Computed properties of InGa6As5Bi2 (Imm2)

This crystal was modelled from InGa6As5Sb2 (Imm2; itself made from GaAs by substitution) by replacing Sb by Bi.

Structure relaxed by r2SCAN in the program VASP. Relaxed separately: PBEsol (VASP) and the machine-learned potential PET-MAD-S 1.6.

Computing times, on virtual CPUs of a shared Intel Xeon server
Method | k-points | One run
r2SCAN (VASP) | 7×7×7 | 3.5 min on 16 CPUs
PBEsol (VASP) | 7×7×7 | 2.9 min on 16 CPUs
HLE17 (VASP) | 7×7×7 | 8.7 min on 8 CPUs
HSE06 (VASP) | 4×4×4 | 1.8 h on 16 CPUs
PET-MAD-S 1.6 | n/a | under 1 s on 1 CPU
One run is the wall time to compute the 14-atom cell from scratch, at fixed geometry with those k-points, plus any analysis of its bands, orbitals and charges, which differs between methods.

The density of states is a broadened average over interpolated bands, and can be 20% or more from the value at the Fermi level itself.

The crystal is orthorhombic (Imm2). Its primitive cell in extended XYZ format, in Å:
14
Lattice="0 -4.1911 0 -4.1595 0 0 2.0797 -2.0955 -20.8699" pbc="T T T"
Ga -2.08 -2.096 -20.559
Ga 0 -4.191 -17.829
Ga -2.08 -2.096 -15.099
Ga 0 -4.191 -12.368
Ga 0 -4.191 -5.808
Ga -2.08 -2.096 -2.432
As -2.08 -4.191 -16.458
As 0 -2.096 -13.726
As -2.08 -4.191 -10.998
As 0 -2.096 -1.057
As 0 -2.096 -19.189
In -2.08 -2.096 -9.416
Bi 0 -2.096 -7.469
Bi -2.08 -4.191 -4.116

Property | Method and value
Formation energy (eV/atom) | r2SCAN gives −0.274, PBEsol gives −0.151, PET-MAD-S 1.6 gives −0.279
Volume per atom (Å³) | r2SCAN gives 25.99, PBEsol gives 25.87, PET-MAD-S 1.6 gives 26.04
Bulk modulus (GPa) | PET-MAD-S 1.6 gives 55
Density of states within 0.4 eV of E_F (states/eV per atom) | r2SCAN gives 0.06, PBEsol gives 0.10

It has no band gap in r2SCAN. The tight-binding model GFN1-xTB has no result, as it failed a test of convergence.

At 0 K, PET-MAD-S 1.6 finds no imaginary vibration in a supercell of 56 atoms.